Relaxed structures: NbI5

The amount of Zr in NbI5 was varied, by putting it in place of one Nb atom in cells of 48 and 24 atoms. In each cell the atoms and the lattice relaxed.

NbI5 (P21/c), relaxed in rev-vdW-DF2 (CP2K):
{"group": "P2_1/c", "cell": {"a": 10.754, "b": 6.473, "c": 14.145, "beta": 109.59}, "sites": [["I", "4e", 0.0004, 0.2396, 0.8361], ["I", "4e", 0.1888, 0.7385, 0.9532], ["I", "4e", 0.1946, 0.2392, 0.1405], ["I", "4e", 0.39, 0.2448, 0.4287], ["I", "4e", 0.3956, 0.734, 0.2661], ["Nb", "4e", 0.2178, 0.5166, 0.799]]}

Zr substituting for Nb in NbI5 (P21/c), 12.5% Zr, relaxed in r2SCAN+D3(BJ) (our DFT code):
48
Lattice="-10.7351 6.4144 0.0726 -10.7326 -6.4101 0.0732 6.1966 -0.0019 13.3384" pbc="T T T"
I -12.995 -1.663 0.7
I -12.984 4.744 0.705
I -4.512 1.598 0.986
I -15.238 1.602 1.059
I -9.329 -1.495 1.953
I -9.327 4.912 1.953
I -11.492 -4.784 2.298
I -11.48 1.624 2.294
Nb -13.948 -3.19 2.715
Nb -13.952 3.221 2.714
I -5.24 -1.552 3.176
I -15.98 -1.546 3.237
I -7.761 -4.756 3.617
I -7.749 1.659 3.612
Nb -9.779 0.022 4.136
Nb 0.95 0.009 4.069
I -1.516 -1.583 4.485
I -12.256 -1.581 4.56
I -3.692 1.706 4.83
I -14.418 1.705 4.904
I -8.489 -1.609 5.794
I -8.488 4.801 5.791
I -10.754 1.535 6.143
I -0.021 1.536 6.075
I -4.515 -1.53 7.346
I -15.28 -1.564 7.397
I -6.803 -4.813 7.674
I -6.768 1.604 7.685
I -0.779 -1.655 8.508
I -11.591 -1.714 8.647
I -3.013 1.581 8.93
I -13.783 1.558 8.961
Nb -16.236 -0.023 9.406
Nb -5.497 -0.028 9.367
I -7.532 -1.659 9.867
I -7.523 4.753 9.876
I -9.936 1.514 10.268
I 0.709 1.545 10.263
Zr -1.317 -3.227 10.766
Nb -1.311 3.184 10.764
I -3.83 -1.583 11.204
I -3.79 4.806 11.182
I -5.956 -4.91 11.515
I -5.972 1.536 11.518
I -10.76 -1.592 12.486
I 0.011 -1.551 12.517
I -2.302 1.691 12.783
I -2.282 -4.782 12.887

Zr substituting for Nb in NbI5 (P21/c), 12.5% Zr, relaxed in rVV10 (our DFT code):
48
Lattice="-10.7347 6.4009 0.0505 -10.7329 -6.3978 0.0502 6.2243 -0.0007 13.2777" pbc="T T T"
I -12.999 -1.603 0.64
I -12.988 4.789 0.644
I -4.534 1.591 0.931
I -15.262 1.592 0.978
I -9.297 -1.534 1.902
I -9.293 4.857 1.902
I -11.474 -4.771 2.222
I -11.464 1.623 2.217
Nb -13.96 -3.169 2.674
Nb -13.962 3.226 2.671
I -16.022 -1.509 3.207
I -5.28 -1.517 3.168
I -7.705 -4.714 3.56
I -7.695 1.688 3.555
Nb 0.975 0.023 4.047
Nb -9.753 0.033 4.094
I -1.52 -1.576 4.497
I -12.259 -1.573 4.55
I -3.709 1.66 4.819
I -14.437 1.657 4.868
I -8.45 -1.613 5.787
I -8.449 4.785 5.782
I -10.736 1.583 6.118
I 0 1.588 6.073
I -15.272 -1.612 7.293
I -4.51 -1.584 7.256
I -6.811 -4.792 7.578
I -6.782 1.61 7.584
I -0.742 -1.615 8.441
I -11.551 -1.668 8.557
I -13.751 1.553 8.848
I -2.984 1.57 8.833
Nb -16.231 -0.034 9.324
Nb -5.485 -0.033 9.294
I -7.548 -1.689 9.814
I -7.551 4.714 9.824
I -9.876 1.478 10.177
I 0.777 1.517 10.185
Zr -1.278 -3.23 10.708
Nb -1.273 3.17 10.707
I -3.816 -1.595 11.172
I -3.782 4.787 11.152
I -5.966 -4.857 11.463
I -5.971 1.569 11.463
I -10.706 -1.585 12.443
I 0.062 -1.538 12.482
I -2.269 1.631 12.739
I -2.253 -4.823 12.837

Zr substituting for Nb in NbI5 (P21/c), 12.5% Zr, relaxed in rev-vdW-DF2 (CP2K):
48
Lattice="-10.7641 6.405 0.0696 -10.7605 -6.3989 0.0676 6.2187 0.0002 13.3778" pbc="T T T"
I -13.024 -1.607 0.702
I -13.017 4.79 0.708
I -15.286 1.617 1.036
I -4.532 1.613 0.967
I -9.344 -1.524 1.962
I -9.346 4.871 1.963
I -11.512 -4.771 2.272
I -11.503 1.627 2.27
Nb -13.98 -3.163 2.725
Nb -13.983 3.237 2.726
I -5.271 -1.521 3.195
I -16.04 -1.512 3.253
I -7.762 -4.718 3.605
I -7.75 1.688 3.605
Nb -9.808 0.043 4.137
Nb 0.949 0.03 4.073
I -1.526 -1.576 4.524
I -12.293 -1.572 4.593
I -3.705 1.67 4.836
I -14.46 1.67 4.906
I -8.5 -1.588 5.829
I -8.501 4.811 5.827
I -0.021 1.586 6.087
I -10.782 1.585 6.152
I -15.315 -1.61 7.414
I -4.526 -1.581 7.365
I -6.826 -4.816 7.669
I -6.797 1.59 7.684
I -0.785 -1.627 8.539
I -11.614 -1.675 8.674
I -3.012 1.572 8.926
I -13.807 1.554 8.957
Nb -16.266 -0.034 9.431
Nb -5.496 -0.041 9.394
I -7.56 -1.683 9.906
I -7.555 4.723 9.913
I -9.948 1.491 10.282
I 0.73 1.519 10.275
Zr -1.31 -3.235 10.792
Nb -1.315 3.167 10.79
I -3.802 4.791 11.238
I -3.837 -1.592 11.256
I -5.974 -4.866 11.537
I -5.986 1.564 11.542
I -10.772 -1.601 12.54
I 0.024 -1.564 12.564
I -2.304 1.634 12.812
I -2.29 -4.816 12.905

Zr substituting for Nb in NbI5 (P21/c), 25% Zr, relaxed in r2SCAN+D3(BJ) (our DFT code):
24
Lattice="0.0044 -6.4271 -0.0017 -10.7338 0.0073 0.0733 4.5373 -0.0065 -13.4638" pbc="T T T"
I 2.276 -1.668 -12.83
I 0.018 -4.834 -12.484
I -4.81 -1.485 -11.497
I 3.785 -4.769 -11.227
Nb 1.332 -3.24 -10.845
I -0.688 -1.575 -10.289
I -3.229 -4.787 -9.828
Nb -5.251 -0.022 -9.278
I -7.712 -1.553 -8.888
I 0.864 -4.705 -8.622
I -3.929 -1.63 -7.649
I -6.206 -4.895 -7.291
I -0.002 -1.553 -6.092
I -2.269 -4.827 -5.749
I -6.971 -1.686 -4.867
I 1.506 -4.883 -4.541
Nb -0.982 -0.028 -4.08
I -3.003 -1.659 -3.555
I -5.404 -4.901 -3.122
Zr -7.537 -3.226 -2.596
I 0.712 -1.573 -2.224
I -1.417 -4.899 -1.919
I -6.17 -1.556 -0.863
I -8.488 -4.744 -0.443

Zr substituting for Nb in NbI5 (P21/c), 25% Zr, relaxed in rVV10 (our DFT code):
24
Lattice="0.0028 -6.4098 0.0001 -10.7351 0.0045 0.0525 4.5125 -0.0016 -13.3667" pbc="T T T"
I 2.245 -1.605 -12.769
I -0.028 -4.816 -12.439
I -4.8 -1.528 -11.453
I 3.777 -4.76 -11.187
Nb 1.293 -3.204 -10.757
I -0.764 -1.531 -10.199
I -3.194 -4.735 -9.788
Nb -5.248 -6.406 -9.237
I 2.99 -1.558 -8.854
I 0.812 -4.738 -8.537
I -3.923 -1.624 -7.565
I -6.22 -4.823 -7.225
I -0.023 -1.607 -6.092
I -2.303 -4.806 -5.761
I -6.973 -1.636 -4.864
I 1.51 -4.872 -4.546
Nb -0.994 -0.038 -4.058
I -3.052 -1.684 -3.521
I -5.364 -4.911 -3.137
Zr -7.518 -3.229 -2.584
I 0.696 -1.586 -2.168
I -1.452 -4.845 -1.883
I -6.145 -1.552 -0.818
I -8.49 -4.796 -0.436

Zr substituting for Nb in NbI5 (P21/c), 25% Zr, relaxed in rev-vdW-DF2 (CP2K):
24
Lattice="0.0039 -6.4143 -0.0013 -10.7639 0.0064 0.0735 4.5502 -0.0053 -13.4883" pbc="T T T"
I 2.286 -1.613 -12.846
I 0.015 -4.801 -12.522
I -4.813 -1.518 -11.511
I 3.805 -4.762 -11.276
Nb 1.336 -3.199 -10.842
I -0.718 -1.537 -10.294
I -3.214 -4.74 -9.861
Nb -5.266 -6.399 -9.315
I 3.019 -1.558 -8.949
I 0.859 -4.733 -8.639
I -3.94 -1.599 -7.64
I -6.229 -4.829 -7.311
I -0.003 -1.609 -6.103
I -2.283 -4.835 -5.785
I -7.009 -1.655 -4.863
I 1.521 -4.885 -4.573
Nb -0.97 -0.046 -4.084
I -3.025 -1.682 -3.549
I -5.403 -4.912 -3.145
Zr -7.546 -3.239 -2.598
I 0.712 -1.588 -2.201
I -1.427 -4.861 -1.926
I -6.177 -1.577 -0.841
I -8.521 -4.792 -0.465
